Crystal record: Hf2CoAl4 (Cm)

Hf2CoAl4 was built from Ti2CoAl4 (Cm; itself made from Al by substitution) by replacing Ti by Hf.

Our DFT code relaxed the cell in r2SCAN, with our DFT code's soft PAW datasets, plane waves to 500 eV, Gaussian smearing of 0.1 eV. A copy was also relaxed with the hybrid HSE06 (our DFT code), the machine-learned potential PET-OMat-S and the hybrid HSE12s (our DFT code).

Computing times, on virtual CPUs of a shared AMD EPYC server
Method | k-points | One run
r2SCAN (our DFT code) | 12×12×5 | 2.7 min on 1 CPU
MS-PBEl (VASP) | 12×12×5 | not given
r2SCAN+rVV10 (our DFT code) | 12×12×5 | 3.7 min on 2 CPUs
HSE06 (our DFT code) | 10×10×4 | 2.2 min on 6 CPUs
HSE12s (our DFT code) | 10×10×4 | 2.5 min on 6 CPUs
PET-OMat-S | n/a | under 1 s on 1 CPU
One run is the wall time to compute the 7-atom cell from scratch, at fixed geometry with those k-points, plus any analysis of its bands, orbitals and charges, which differs between methods.

The properties listed below are for a state with no moment on Co. HSE06 tends to make a metal's bands too wide and its moments too large, so a GGA is often nearer to measurement. HSE12s tends to make a metal's bands too wide and its moments too large, so a GGA is often nearer to measurement. HSE12s is a refit of the screened hybrid HSE06, with more exact exchange of half the range. The density of states is a broadened average over interpolated bands, and can be 20% or more from the value at the Fermi level itself.

The crystal is monoclinic (Cm). Its primitive cell in extended XYZ format, in Å:
7
Lattice="0 -3.1243 0 -5.1593 1.5621 -0.4446 1.7261 0 -6.9743" pbc="T T T"
Al -3.532 0 -2.306
Al -2.721 -1.562 -4.455
Al -1.468 0 -6.394
Al 0.314 -1.562 -5.071
Hf -0.17 0 -0.097
Hf -0.703 0 -3.021
Co -2.019 -1.562 -0.912

At 0 K, PET-OMat-S finds no imaginary vibration in a supercell of 56 atoms.

Property | r2SCAN | HSE06 | PET-OMat-S | HSE12s
Formation energy (eV/atom) | −0.255 | −0.191 | −0.276 | n/a
Volume per atom (Å³) | 16.40 | 16.55 | 16.73 | 16.56
Bulk modulus (GPa) | n/a | n/a | 103 | n/a
Density of states at E_F (states/eV per atom) | 0.59 | 0.43 | n/a | 0.36

It has no band gap in r2SCAN, and the states at the Fermi level are mainly Hf d and Co d. It has none in HSE06 or HSE12s either.